Relaxed structures: TlInS2

Films of TlInS2 with (100) faces were cut to different thicknesses. Each has the bulk's composition, and bare surfaces. The in-plane lattice was held at the bulk's, and all atoms relaxed.

TlInS2 (I4/mcm), relaxed in r2SCAN+rVV10:
{"group": "I4/mcm", "cell": {"a": 7.793, "c": 6.663}, "sites": [["In", "4b", 0, 0.5, 0.25], ["S", "8h", 0.1686, 0.3314, 0], ["Tl", "4a", 0, 0, 0.25]]}

The (100) surface of TlInS2 (I4/mcm), 3.9 Å film, relaxed in r2SCAN:
8
Lattice="7.9018 0 0 0 6.6993 0 0 0 15.6345" pbc="T T F"
S 1.45 0 6.663
S 6.452 3.35 6.663
In 0 1.675 7.817
Tl 3.951 1.675 7.817
In 0 5.024 7.817
Tl 3.951 5.024 7.817
S 6.452 0 8.971
S 1.45 3.35 8.971

The (100) surface of TlInS2 (I4/mcm), 3.9 Å film, relaxed in PBEsol:
8
Lattice="7.7329 0 0 0 6.6293 0 0 0 15.6345" pbc="T T F"
S 1.44 0 6.641
S 6.293 3.315 6.641
In 0 1.657 7.817
Tl 3.866 1.657 7.817
In 0 4.972 7.817
Tl 3.866 4.972 7.817
S 6.293 0 8.994
S 1.44 3.315 8.994

The (100) surface of TlInS2 (I4/mcm), 3.9 Å film, relaxed in r2SCAN+rVV10:
8
Lattice="7.7932 0 0 0 6.6634 0 0 0 15.6345" pbc="T T F"
S 1.433 0 6.638
S 6.361 3.332 6.638
In 0 1.666 7.817
Tl 3.897 1.666 7.817
In 0 4.998 7.817
Tl 3.897 4.998 7.817
S 6.361 0 8.997
S 1.433 3.332 8.997

The (100) surface of TlInS2 (I4/mcm), 7.7 Å film, relaxed in r2SCAN:
16
Lattice="7.9018 0 0 0 6.6993 0 0 0 19.5009" pbc="T T F"
S 1.396 0 6.488
S 6.506 3.35 6.488
In 0 1.675 7.631
In 0 5.024 7.631
Tl 3.951 1.675 8.023
Tl 3.951 5.024 8.023
S 6.601 0 9.029
S 1.3 3.35 9.029
S 2.65 0 10.472
S 5.251 3.35 10.472
Tl 0 1.675 11.478
Tl 0 5.024 11.478
In 3.951 1.675 11.87
In 3.951 5.024 11.87
S 5.347 0 13.013
S 2.555 3.35 13.013

The (100) surface of TlInS2 (I4/mcm), 7.7 Å film, relaxed in PBEsol:
16
Lattice="7.7329 0 0 0 6.6293 0 0 0 19.5009" pbc="T T F"
S 1.395 0 6.525
S 6.338 3.315 6.525
In 0 1.657 7.683
In 0 4.972 7.683
Tl 3.866 1.657 8.031
Tl 3.866 4.972 8.031
S 6.428 0 9.084
S 1.305 3.315 9.084
S 2.561 0 10.417
S 5.172 3.315 10.417
Tl 0 1.657 11.47
Tl 0 4.972 11.47
In 3.866 1.657 11.818
In 3.866 4.972 11.818
S 5.262 0 12.976
S 2.471 3.315 12.976

The (100) surface of TlInS2 (I4/mcm), 7.7 Å film, relaxed in r2SCAN+rVV10:
16
Lattice="7.7932 0 0 0 6.6634 0 0 0 19.5009" pbc="T T F"
S 1.379 0 6.508
S 6.414 3.332 6.508
In 0 1.666 7.678
In 0 4.998 7.678
Tl 3.897 1.666 7.995
Tl 3.897 4.998 7.995
S 6.49 0 9.074
S 1.304 3.332 9.074
S 2.593 0 10.427
S 5.2 3.332 10.427
Tl 0 1.666 11.506
Tl 0 4.998 11.506
In 3.897 1.666 11.823
In 3.897 4.998 11.823
S 5.276 0 12.993
S 2.517 3.332 12.993

The (100) surface of TlInS2 (I4/mcm), 11.6 Å film, relaxed in r2SCAN:
24
Lattice="7.9018 0 0 0 6.6993 0 0 0 23.3674" pbc="T T F"
S 1.365 0 6.519
S 6.536 3.35 6.519
In 0 1.675 7.711
In 0 5.024 7.711
Tl 3.951 1.675 7.85
Tl 3.951 5.024 7.85
S 6.551 0 9.049
S 1.351 3.35 9.049
S 2.659 0 10.355
S 5.243 3.35 10.355
Tl 0 1.675 11.684
In 3.951 1.675 11.684
Tl 0 5.024 11.684
In 3.951 5.024 11.684
S 5.243 0 13.013
S 2.659 3.35 13.013
S 1.351 0 14.319
S 6.551 3.35 14.319
Tl 3.951 1.675 15.517
Tl 3.951 5.024 15.517
In 0 1.675 15.656
In 0 5.024 15.656
S 6.536 0 16.849
S 1.365 3.35 16.849

The (100) surface of TlInS2 (I4/mcm), 11.6 Å film, relaxed in PBEsol:
24
Lattice="7.7329 0 0 0 6.6293 0 0 0 23.3674" pbc="T T F"
S 1.361 0 6.59
S 6.372 3.315 6.59
In 0 1.657 7.798
In 0 4.972 7.798
Tl 3.866 1.657 7.922
Tl 3.866 4.972 7.922
S 6.379 0 9.142
S 1.354 3.315 9.142
S 2.568 0 10.348
S 5.165 3.315 10.348
Tl 0 1.657 11.684
In 3.866 1.657 11.684
Tl 0 4.972 11.684
In 3.866 4.972 11.684
S 5.165 0 13.02
S 2.568 3.315 13.02
S 1.354 0 14.225
S 6.379 3.315 14.225
Tl 3.866 1.657 15.446
Tl 3.866 4.972 15.446
In 0 1.657 15.57
In 0 4.972 15.57
S 6.372 0 16.778
S 1.361 3.315 16.778

The (100) surface of TlInS2 (I4/mcm), 11.6 Å film, relaxed in r2SCAN+rVV10:
24
Lattice="7.7932 0 0 0 6.6634 0 0 0 23.3674" pbc="T T F"
S 1.349 0 6.552
S 6.444 3.332 6.552
In 0 1.666 7.766
In 0 4.998 7.766
Tl 3.897 1.666 7.872
Tl 3.897 4.998 7.872
S 6.441 0 9.106
S 1.352 3.332 9.106
S 2.604 0 10.35
S 5.189 3.332 10.35
Tl 0 1.666 11.684
In 3.897 1.666 11.684
Tl 0 4.998 11.684
In 3.897 4.998 11.684
S 5.189 0 13.017
S 2.604 3.332 13.017
S 1.352 0 14.261
S 6.441 3.332 14.261
Tl 3.897 1.666 15.495
Tl 3.897 4.998 15.495
In 0 1.666 15.601
In 0 4.998 15.601
S 6.444 0 16.815
S 1.349 3.332 16.815

The (100) surface of TlInS2 (I4/mcm), 15.5 Å film, relaxed in r2SCAN:
32
Lattice="7.9018 0 0 0 6.6993 0 0 0 27.2338" pbc="T T F"
S 1.382 0 6.454
S 6.519 3.35 6.454
In 0 1.675 7.622
In 0 5.024 7.622
Tl 3.951 1.675 7.863
Tl 3.951 5.024 7.863
S 6.564 0 8.975
S 1.338 3.35 8.975
S 2.683 0 10.364
S 5.219 3.35 10.364
Tl 0 1.675 11.538
Tl 0 5.024 11.538
In 3.951 1.675 11.732
In 3.951 5.024 11.732
S 5.284 0 13.006
S 2.618 3.35 13.006
S 1.333 0 14.228
S 6.569 3.35 14.228
In 0 1.675 15.502
In 0 5.024 15.502
Tl 3.951 1.675 15.696
Tl 3.951 5.024 15.696
S 6.634 0 16.87
S 1.268 3.35 16.87
S 2.613 0 18.259
S 5.289 3.35 18.259
Tl 0 1.675 19.371
Tl 0 5.024 19.371
In 3.951 1.675 19.612
In 3.951 5.024 19.612
S 5.333 0 20.78
S 2.568 3.35 20.78

The (100) surface of TlInS2 (I4/mcm), 15.5 Å film, relaxed in PBEsol:
32
Lattice="7.7329 0 0 0 6.6293 0 0 0 27.2338" pbc="T T F"
S 1.379 0 6.571
S 6.354 3.315 6.571
In 0 1.657 7.755
In 0 4.972 7.755
Tl 3.866 1.657 7.967
Tl 3.866 4.972 7.967
S 6.39 0 9.112
S 1.343 3.315 9.112
S 2.593 0 10.397
S 5.139 3.315 10.397
Tl 0 1.657 11.598
Tl 0 4.972 11.598
In 3.866 1.657 11.769
In 3.866 4.972 11.769
S 5.206 0 13.052
S 2.527 3.315 13.052
S 1.34 0 14.181
S 6.393 3.315 14.181
In 0 1.657 15.465
In 0 4.972 15.465
Tl 3.866 1.657 15.636
Tl 3.866 4.972 15.636
S 6.46 0 16.837
S 1.273 3.315 16.837
S 2.523 0 18.122
S 5.209 3.315 18.122
Tl 0 1.657 19.267
Tl 0 4.972 19.267
In 3.866 1.657 19.479
In 3.866 4.972 19.479
S 5.245 0 20.663
S 2.488 3.315 20.663

The (100) surface of TlInS2 (I4/mcm), 15.5 Å film, relaxed in r2SCAN+rVV10:
32
Lattice="7.7932 0 0 0 6.6634 0 0 0 27.2338" pbc="T T F"
S 1.364 0 6.518
S 6.429 3.332 6.518
In 0 1.666 7.711
In 0 4.998 7.711
Tl 3.897 1.666 7.898
Tl 3.897 4.998 7.898
S 6.452 0 9.064
S 1.341 3.332 9.064
S 2.626 0 10.376
S 5.167 3.332 10.376
Tl 0 1.666 11.584
Tl 0 4.998 11.584
In 3.897 1.666 11.743
In 3.897 4.998 11.743
S 5.229 0 13.026
S 2.564 3.332 13.026
S 1.332 0 14.207
S 6.461 3.332 14.207
In 0 1.666 15.491
In 0 4.998 15.491
Tl 3.897 1.666 15.65
Tl 3.897 4.998 15.65
S 6.523 0 16.858
S 1.27 3.332 16.858
S 2.555 0 18.17
S 5.238 3.332 18.17
Tl 0 1.666 19.336
Tl 0 4.998 19.336
In 3.897 1.666 19.522
In 3.897 4.998 19.522
S 5.261 0 20.716
S 2.532 3.332 20.716
